Relaxed structures: HfTiN

Films of HfTiN were cut with (010) or (100) faces. Each has the bulk's composition, and bare surfaces. Indices refer to the conventional cell of the ordered crystal (Cmmm). The in-plane lattice was held at the bulk's, and all atoms relaxed.

The (010) surface of HfTiN (Cmmm), 11.2 Å film, relaxed in PBE (CP2K):
18
Lattice="3.1509 0 0 0 7.0426 0 0 0 23.5809" pbc="T T F"
Hf 0 0 6.596
Ti 1.575 2.15 8.009
N 0 3.521 7.951
Ti 1.575 4.893 8.009
N 1.575 0 8.06
Hf 0 0 9.588
Hf 0 3.521 10.22
N 0 0 11.79
Ti 1.575 1.4 11.79
N 1.575 3.521 11.79
Ti 1.575 5.642 11.79
Hf 0 3.521 13.361
Hf 0 0 13.992
N 1.575 0 15.521
Ti 1.575 2.15 15.572
N 0 3.521 15.63
Ti 1.575 4.893 15.572
Hf 0 0 16.985

The (100) surface of HfTiN (Cmmm), 10.4 Å film, relaxed in PBEsol (Quantum ESPRESSO):
18
Lattice="3.1207 0 0 0 7.4881 0 0 0 22.7247" pbc="T T F"
Ti 1.56 3.744 6.641
N 1.56 0 7.81
Hf 0 1.521 7.891
N 0 3.744 7.895
Hf 0 5.967 7.891
Ti 1.56 3.744 9.276
Ti 1.56 0 9.991
N 0 0 11.362
Hf 0 2.176 11.362
N 1.56 3.744 11.362
Hf 0 5.312 11.362
Ti 1.56 0 12.734
Ti 1.56 3.744 13.449
Hf 0 1.521 14.834
N 0 3.744 14.83
Hf 0 5.967 14.834
N 1.56 0 14.915
Ti 1.56 3.744 16.084

The (100) surface of HfTiN (Cmmm), 10.4 Å film, relaxed in PBE (CP2K):
18
Lattice="3.1509 0 0 0 7.5325 0 0 0 22.7247" pbc="T T F"
Ti 1.575 3.766 6.581
N 1.575 0 7.761
Hf 0 1.529 7.844
Hf 0 6.003 7.844
N 0 3.766 7.851
Ti 1.575 3.766 9.248
Ti 1.575 0 9.975
N 0 0 11.362
Hf 0 2.188 11.362
N 1.575 3.766 11.362
Hf 0 5.344 11.362
Ti 1.575 0 12.75
Ti 1.575 3.766 13.477
Hf 0 1.529 14.881
N 0 3.766 14.873
Hf 0 6.003 14.881
N 1.575 0 14.964
Ti 1.575 3.766 16.144
